Monoclinic Ti3Se2S4 from first principles

Ti3Se2S4 was built from TiSe2 (P-3m1) by replacing 66.7% of the Se by S in an ordered pattern.

r2SCAN+D3(BJ): meta-GGA DFT (our DFT code), gave the structure
rVV10: plane-wave DFT (our DFT code), relaxed for itself
HSE06+D3(BJ): hybrid DFT (our DFT code), relaxed for itself

Computing times, on virtual CPUs of a shared AMD EPYC server
Method | k-points | One run
r2SCAN+D3(BJ) (our DFT code) | 6×6×6 | 80 s on 1 CPU
r2SCAN+D3(BJ) (VASP) | 6×6×6 | not given
rVV10 (our DFT code) | 6×6×6 | 54 s on 1 CPU
r2SCAN (GPAW) | 6×6×6 | not given
HSE03 (VASP) | 6×6×6 | not given
HSE06+D3(BJ) (our DFT code) | 6×6×6 | 2.1 min on 6 CPUs
One run is the wall time to compute the 9-atom cell from scratch, at fixed geometry with those k-points, plus any analysis of its bands, orbitals and charges, which differs between methods. HSE03 (VASP) takes its exact exchange from every second k-point along each axis.

The formation energy's elemental references include the S8 molecule. HSE06+D3(BJ) (our DFT code): In tests on layered crystals, this functional made a layer's own lattice about 1% too small, and put the layers about 3% too close. HSE06+D3(BJ) tends to make a metal's bands too wide and its moments too large, so a GGA is often nearer to measurement. The density of states is a broadened average over interpolated bands, and can be 20% or more from the value at the Fermi level itself.

data_Ti3Se2S4
_symmetry_space_group_name_H-M 'C2/m'
_symmetry_Int_Tables_number 12
_cell_length_a 5.969
_cell_length_b 10.338
_cell_length_c 5.854
_cell_angle_alpha 90
_cell_angle_beta 90.71
_cell_angle_gamma 90
loop_
_atom_site_label
_atom_site_fract_x
_atom_site_fract_y
_atom_site_fract_z
Ti1 0 0 0
Ti2 0 0.3291 0
S1 0.1707 0.1655 0.2372
Se1 0.6678 0 0.2653

At 0 K, r2SCAN+D3(BJ) finds no imaginary vibration at the zone centre.

Formation energy (eV/atom): r2SCAN+D3(BJ) gives −1.492, rVV10 gives −1.322, HSE06+D3(BJ) gives −1.485
Volume per atom (Å³): r2SCAN+D3(BJ) gives 20.07, rVV10 gives 20.60, HSE06+D3(BJ) gives 18.76
Bulk modulus (GPa): rVV10 gives 40, HSE06+D3(BJ) gives 49
Density of states within 0.4 eV of E_F (states/eV per atom): r2SCAN+D3(BJ) gives 0.21, rVV10 gives 0.32

It has no band gap in r2SCAN+D3(BJ), and the states at the Fermi level are mainly Ti d and S p. The tight-binding model GFN1-xTB has no result, as it relaxes the crystal to another structure.